Relaxed structures: AgHgAsS3

The amount of P in AgHgAsS3 was varied, by putting it in place of one S atom (next to 2 Ag, 1 As and 1 Hg) in cells of 36 and 12 atoms. In each cell the atoms and the lattice relaxed.

AgHgAsS3 (Cc), relaxed in PBEsol:
{"group": "Cc", "cell": {"a": 6.661, "b": 11.197, "c": 7.62, "beta": 115.16}, "sites": [["Ag", "4a", 0.0053, 0.0238, 0.7543], ["As", "4a", 0.0164, 0.3528, 0.7807], ["Hg", "4a", 0.0319, 0.3148, 0.2918], ["S", "4a", 0.3921, 0.3752, 0.937], ["S", "4a", 0.4252, 0.0083, 0.9235], ["S", "4a", 0.4698, 0.2901, 0.4803]]}

P substituting for S (next to 2 Ag, 1 As and 1 Hg) in AgHgAsS3 (Cc), 5.56% P, relaxed in PBEsol:
36
Lattice="-0.062 -5.5642 -6.852 -0.1145 5.6716 -6.9362 9.9695 -5.6642 -0.0606" pbc="T T T"
Ag 9.015 -5.942 -11.978
As 5.717 -3.909 -11.866
Hg 2.498 -1.965 -11.851
S 7.718 -4.163 -10.787
S 1.36 -0.043 -10.826
S 4.751 -2.322 -10.488
Ag 3.97 0.289 -8.705
Ag 7.431 -5.302 -8.599
As 7.332 -1.576 -8.538
As 0.73 -1.594 -8.443
Hg 4.095 -3.511 -8.328
Hg 0.584 2.421 -8.039
S 2.922 -5.511 -7.5
S 9.677 -5.533 -7.483
S 6.22 0.136 -7.542
S 6.043 -6.942 -7.364
S 2.732 -1.386 -7.365
P 9.326 -1.242 -7.356
S 9.765 -8.889 -7.127
S 6.437 -3.198 -7.128
S 3.099 2.384 -7.135
Ag 5.795 -5.925 -5.122
Ag 2.419 -0.361 -5.103
As 9.087 -3.981 -5.014
Hg 5.845 -2.053 -4.976
Hg 9.251 -7.752 -4.9
As 2.458 -3.96 -4.95
S 8.08 -5.761 -3.992
S 4.712 -0.09 -4.033
S 4.486 -4.194 -3.919
S 1.15 1.458 -3.949
S 1.533 -2.379 -3.571
S 8.119 -2.4 -3.624
Ag 0.653 0.284 -1.803
As 4.106 -1.682 -1.598
Hg 7.46 -3.527 -1.45

P substituting for S (next to 2 Ag, 1 As and 1 Hg) in AgHgAsS3 (Cc), 16.7% P, relaxed in PBEsol:
12
Lattice="3.2706 -5.7286 0.0674 3.1619 5.6591 -0.1971 -3.2058 -0.1366 7.0275" pbc="T T T"
Ag 2.415 5.071 1.762
Hg 2.695 -2.149 1.899
As 2.486 1.58 1.927
S 1.388 -4.298 3.077
S 1.636 -0.238 3.069
S 1.559 3.144 3.297
Ag 3.784 0.02 4.857
As 0.742 -1.829 5.351
Hg 0.516 2.197 5.9
S -0.432 -0.11 6.25
P 2.736 -1.383 6.521
S -0.063 -3.472 6.771
